Relaxed structures: AlAs

One point defect at a time was put into AlAs: Al vacancy; Al-on-As antisite. The perfect cell has 72 atoms. Its lattice was held, and the atoms relaxed.

A neutral Al vacancy in AlAs (P63mc), 72-atom cell, spin-polarized, relaxed in r2SCAN:
{"group": "P3m1", "cell": {"a": 12.016, "c": 13.178}, "sites": [["Al", "1a", 0, 0, 0.5003], ["Al", "1b", "1/3", "2/3", 0.0003], ["Al", "1b", "1/3", "2/3", 0.5001], ["Al", "1c", "2/3", "1/3", 0.0005], ["Al", "1c", "2/3", "1/3", 0.5002], ["Al", "3d", 0.1108, 0.2217, 0.754], ["Al", "3d", 0.1111, 0.5555, 0.2503], ["Al", "3d", 0.1114, 0.5557, 0.75], ["Al", "3d", 0.1122, 0.2243, 0.2485], ["Al", "3d", 0.4444, 0.2222, 0.2504], ["Al", "3d", 0.4445, 0.2222, 0.7503], ["Al", "6e", 0.0001, 0.33, 0.9998], ["Al", "6e", 0.3332, 0.0001, 0.5004], ["As", "1a", 0, 0, 0.1914], ["As", "1a", 0, 0, 0.6873], ["As", "1b", "1/3", "2/3", 0.1875], ["As", "1b", "1/3", "2/3", 0.687], ["As", "1c", "2/3", "1/3", 0.1877], ["As", "1c", "2/3", "1/3", 0.6873], ["As", "3d", 0.1072, 0.2143, 0.94], ["As", "3d", 0.111, 0.5555, 0.4375], ["As", "3d", 0.111, 0.222, 0.4367], ["As", "3d", 0.1112, 0.5556, 0.9371], ["As", "3d", 0.4445, 0.2222, 0.4375], ["As", "3d", 0.4448, 0.2224, 0.9373], ["As", "6e", 0.0002, 0.3329, 0.6877], ["As", "6e", 0.3343, 0.0004, 0.1869]]}

A neutral Al-on-As antisite in AlAs (P63mc), 72-atom cell, spin-polarized, relaxed in r2SCAN:
{"group": "P3m1", "cell": {"a": 12.016, "c": 13.178}, "sites": [["Al", "1a", 0, 0, 0.1789], ["Al", "1a", 0, 0, 0.5009], ["Al", "1a", 0, 0, 0.9913], ["Al", "1b", "1/3", "2/3", 0.0001], ["Al", "1b", "1/3", "2/3", 0.501], ["Al", "1c", "2/3", "1/3", 0.0006], ["Al", "1c", "2/3", "1/3", 0.5006], ["Al", "3d", 0.1112, 0.5556, 0.7513], ["Al", "3d", 0.1114, 0.5557, 0.2503], ["Al", "3d", 0.1121, 0.2241, 0.747], ["Al", "3d", 0.1142, 0.2284, 0.2585], ["Al", "3d", 0.4446, 0.2223, 0.2504], ["Al", "3d", 0.445, 0.2225, 0.7513], ["Al", "6e", 0.0009, 0.3323, 0.9992], ["Al", "6e", 0.3357, 0.001, 0.5017], ["As", "1a", 0, 0, 0.6872], ["As", "1b", "1/3", "2/3", 0.1872], ["As", "1b", "1/3", "2/3", 0.688], ["As", "1c", "2/3", "1/3", 0.1876], ["As", "1c", "2/3", "1/3", 0.6878], ["As", "3d", 0.1109, 0.5554, 0.9383], ["As", "3d", 0.1115, 0.5558, 0.4371], ["As", "3d", 0.1123, 0.2245, 0.9321], ["As", "3d", 0.1124, 0.2249, 0.443], ["As", "3d", 0.4444, 0.2222, 0.9383], ["As", "3d", 0.4446, 0.2223, 0.4372], ["As", "6e", 0.3328, 0.0002, 0.1869], ["As", "6e", 0.3353, 0.0011, 0.6876]]}

A neutral Al-on-As antisite in AlAs (P63mc), 72-atom cell, spin-polarized, relaxed in PBEsol:
{"group": "P3m1", "cell": {"a": 12.011, "c": 13.161}, "sites": [["Al", "1a", 0, 0, 0.1784], ["Al", "1a", 0, 0, 0.5009], ["Al", "1a", 0, 0, 0.9905], ["Al", "1b", "1/3", "2/3", 0.0001], ["Al", "1b", "1/3", "2/3", 0.5009], ["Al", "1c", "2/3", "1/3", 0.0007], ["Al", "1c", "2/3", "1/3", 0.5004], ["Al", "3d", 0.1112, 0.5556, 0.2499], ["Al", "3d", 0.1113, 0.5557, 0.7516], ["Al", "3d", 0.1122, 0.2244, 0.7463], ["Al", "3d", 0.1137, 0.2273, 0.259], ["Al", "3d", 0.4445, 0.2222, 0.2501], ["Al", "3d", 0.4451, 0.2226, 0.7515], ["Al", "6e", 0.0009, 0.3321, 0.9992], ["Al", "6e", 0.3361, 0.0012, 0.5016], ["As", "1a", 0, 0, 0.6874], ["As", "1b", "1/3", "2/3", 0.1872], ["As", "1b", "1/3", "2/3", 0.6881], ["As", "1c", "2/3", "1/3", 0.1876], ["As", "1c", "2/3", "1/3", 0.6879], ["As", "3d", 0.1108, 0.5554, 0.9387], ["As", "3d", 0.1117, 0.5559, 0.4368], ["As", "3d", 0.1123, 0.2245, 0.9317], ["As", "3d", 0.1125, 0.2251, 0.4437], ["As", "3d", 0.4444, 0.2222, 0.9385], ["As", "3d", 0.4447, 0.2224, 0.4371], ["As", "6e", 0.3322, 0, 0.187], ["As", "6e", 0.3357, 0.0013, 0.6877]]}
